Relaxed structures: Ni3Sn4

One point defect at a time was put into Ni3Sn4: Ni vacancy (next to 2 Ni and 6 Sn); Sn vacancy (10-fold site); Ni-on-Sn antisite (6-fold site). The perfect cell has 28 atoms. Its lattice was held, and the atoms relaxed.

Ni3Sn4 (R-3m), relaxed in r2SCAN:
{"group": "R-3m", "cell": {"a": 4.101, "c": 26.234}, "sites": [["Ni", "3a", 0, 0, 0], ["Ni", "6c", 0, 0, 0.0951], ["Sn", "6c", 0, 0, 0.2013], ["Sn", "6c", 0, 0, 0.3792]]}

Ni3Sn4 (R-3m), relaxed in PBEsol:
{"group": "R-3m", "cell": {"a": 4.082, "c": 26.116}, "sites": [["Ni", "3a", 0, 0, 0], ["Ni", "6c", 0, 0, 0.0949], ["Sn", "6c", 0, 0, 0.2014], ["Sn", "6c", 0, 0, 0.379]]}

A neutral Ni vacancy (next to 2 Ni and 6 Sn) in Ni3Sn4 (R-3m), 28-atom cell, relaxed in r2SCAN:
{"group": "R-3m", "cell": {"a": 8.203, "c": 26.234}, "sites": [["Ni", "6c", 0, 0, 0.0935], ["Ni", "9e", 0, 0.5, 0], ["Ni", "18h", 0.0006, 0.5003, 0.0956], ["Sn", "6c", 0, 0, 0.2027], ["Sn", "6c", 0, 0, 0.3802], ["Sn", "18h", 0, 0.5, 0.3797], ["Sn", "18h", 0.0018, 0.5009, 0.7988]]}

A neutral Ni vacancy (next to 2 Ni and 6 Sn) in Ni3Sn4 (R-3m), 28-atom cell, relaxed in PBEsol:
{"group": "R-3m", "cell": {"a": 8.164, "c": 26.116}, "sites": [["Ni", "6c", 0, 0, 0.0932], ["Ni", "9e", 0, 0.5, 0], ["Ni", "18h", 0.0007, 0.5003, 0.0953], ["Sn", "6c", 0, 0, 0.2029], ["Sn", "6c", 0, 0, 0.3798], ["Sn", "18h", 0.0012, 0.5006, 0.6208], ["Sn", "18h", 0.002, 0.501, 0.7987]]}

A neutral Sn vacancy (10-fold site) in Ni3Sn4 (R-3m), 28-atom cell, relaxed in r2SCAN:
{"group": "R3m", "cell": {"a": 8.203, "c": 26.234}, "sites": [["Ni", "3a", 0, 0, 0.0898], ["Ni", "3a", 0, 0, 0.9038], ["Ni", "3a", 0, 0, 0.9963], ["Ni", "9b", 0.0028, 0.5014, 0.0958], ["Ni", "9b", 0.0064, 0.5032, 0.0005], ["Ni", "9b", 0.1723, 0.3446, 0.2393], ["Sn", "3a", 0, 0, 0.3851], ["Sn", "3a", 0, 0, 0.6232], ["Sn", "3a", 0, 0, 0.7975], ["Sn", "9b", 0.0261, 0.5131, 0.804], ["Sn", "9b", 0.167, 0.3339, 0.5329], ["Sn", "9b", 0.1676, 0.3352, 0.7108], ["Sn", "9b", 0.1702, 0.3405, 0.9509]]}

A neutral Sn vacancy (10-fold site) in Ni3Sn4 (R-3m), 28-atom cell, relaxed in PBEsol:
{"group": "R3m", "cell": {"a": 8.164, "c": 26.116}, "sites": [["Ni", "3a", 0, 0, 0.004], ["Ni", "3a", 0, 0, 0.0962], ["Ni", "3a", 0, 0, 0.911], ["Ni", "9b", 0.0097, 0.5049, 0.0939], ["Ni", "9b", 0.1684, 0.3368, 0.2374], ["Ni", "9b", 0.1698, 0.3396, 0.3327], ["Sn", "3a", 0, 0, 0.2027], ["Sn", "3a", 0, 0, 0.3771], ["Sn", "3a", 0, 0, 0.6153], ["Sn", "9b", 0.0001, 0.5001, 0.8002], ["Sn", "9b", 0.0014, 0.5007, 0.6227], ["Sn", "9b", 0.0076, 0.5038, 0.3822], ["Sn", "9b", 0.1806, 0.3612, 0.5293]]}

A neutral Ni-on-Sn antisite (6-fold site) in Ni3Sn4 (R-3m), 28-atom cell, relaxed in r2SCAN:
{"group": "R3m", "cell": {"a": 8.203, "c": 26.234}, "sites": [["Ni", "3a", 0, 0, 0.4073], ["Ni", "3a", 0, 0, 0.4989], ["Ni", "3a", 0, 0, 0.5956], ["Ni", "3a", 0, 0, 0.8877], ["Ni", "9b", 0.0011, 0.5005, 0.4044], ["Ni", "9b", 0.0054, 0.5027, 0.5014], ["Ni", "9b", 0.1678, 0.3356, 0.927], ["Sn", "3a", 0, 0, 0.1223], ["Sn", "3a", 0, 0, 0.2983], ["Sn", "3a", 0, 0, 0.698], ["Sn", "9b", 0.1675, 0.3349, 0.0349], ["Sn", "9b", 0.168, 0.3361, 0.2117], ["Sn", "9b", 0.1721, 0.3441, 0.628], ["Sn", "9b", 0.1723, 0.3446, 0.4566]]}

A neutral Ni-on-Sn antisite (6-fold site) in Ni3Sn4 (R-3m), 28-atom cell, relaxed in PBEsol:
{"group": "R3m", "cell": {"a": 8.164, "c": 26.116}, "sites": [["Ni", "3a", 0, 0, 0.1128], ["Ni", "3a", 0, 0, 0.4044], ["Ni", "3a", 0, 0, 0.501], ["Ni", "3a", 0, 0, 0.5926], ["Ni", "9b", 0.0031, 0.5015, 0.4065], ["Ni", "9b", 0.1671, 0.3342, 0.9286], ["Ni", "9b", 0.1698, 0.3396, 0.8318], ["Sn", "3a", 0, 0, 0.302], ["Sn", "3a", 0, 0, 0.7016], ["Sn", "3a", 0, 0, 0.8774], ["Sn", "9b", 0.0014, 0.5007, 0.2983], ["Sn", "9b", 0.0025, 0.5012, 0.1219], ["Sn", "9b", 0.0113, 0.5056, 0.8766], ["Sn", "9b", 0.0114, 0.5057, 0.7057]]}
